Crystal record: CaFeSi2O6 (C2/c)

The starting structure is Crystallography Open Database 9003416.

VASP relaxed the atoms and the lattice in PBE+U, with PBE PAW potentials (O, Si, Ca_pv, Fe_pv), a 520 eV cutoff, Gaussian smearing of 0.05 eV, U = 5.3 eV on Fe d and 4×4×5 k-points along the computed cell's own vectors. r2SCAN was run once at that geometry, with no U, from the same starting spins. The spins are collinear and spin–orbit coupling is left out, so no moment has an orbital part. An atom's moment is the part within a sphere round it, so the atoms' moments needn't add up to the cell's. In a test, such moments on V to Ni lay typically 0.2 to 0.4 μB from measured ordered moments. In a test, a search of spin orders like the one below ended with antiparallel spins for three in four known antiferromagnets, and with parallel ones for seven in eight ferromagnets.

Computing times, on virtual CPUs of a shared server
Method | k-points | Work | Runs | Total CPU time
PBE+U (VASP) | 4×4×5 | 1 cell of 20 atoms, relaxed | 3 | 86 min
r2SCAN (VASP) | 4×4×5 | 1 cell of 20 atoms, fixed geometry | 1 | 57 min
A total includes any relaxation, mostly from another method's geometry, and further runs for band edges, spin states, other properties or references, whose cells and meshes can differ.

The PBE+U formation energy is against the pure elements, each relaxed by the same method but with no U on Fe. It includes the fitted corrections of Wang et al. (2021) that the Materials Project uses: −0.687 eV for each O and −2.256 eV for each Fe. In a test on known compounds, such values lay typically 0.05 eV per atom from measured enthalpies, and over 0.18 in one case of ten. It doesn't show whether the crystal is stable against other compounds.

Net spin moment of the 20-atom cell: PBE+U gives 8.00 μB, r2SCAN gives 8.00 μB
Formation energy: PBE+U gives −3.018 eV/atom
Volume: PBE+U gives 11.72 Å³ per atom

In PBE+U the state given has parallel spins, and a gap at the computed k-points. Its spins started with sizes of 5 μB on Fe. The crystal was first relaxed from a start with parallel spins, and one other pattern of signs was then tried at that geometry. The first state is the one given. The other had antiparallel spins that cancel, and lay 2 meV per atom of Fe above it. So small a difference leaves the true order open. The relaxation kept the symmetry of the atoms and their starting spins. Any distortions of under 0.02 Å were then averaged out.

The crystal is monoclinic, C2/c (No. 15), with a = 9.961 Å, b = 9.150 Å, c = 5.331 Å, β = 105.2°. These and the sites are of the conventional cell, and the computed one has 20 atoms.

Element | Site | Position | Spin moment in PBE+U (μB) | Spin moment in r2SCAN (μB)
O | 8f | 0.1192, 0.0915, 0.6541 | 0.04 | 0.06
O | 8f | 0.1349, 0.2551, 0.1740 | 0.02 | 0.04
O | 8f | 0.1506, 0.5177, 0.0006 | 0.00 | 0.00
Si | 8f | 0.2120, 0.4078, 0.2636 | 0.01 | 0.01
Ca | 4e | 0, 0.7015, 1/4 | 0.00 | 0.00
Fe | 4e | 0, 0.0922, 1/4 | 3.76 | 3.66

The measured formation enthalpy is −2.943 eV/atom at 298 K (quoted by Robie et al., 1995; it is an enthalpy at finite temperature), while PBE+U gives −3.018 eV/atom.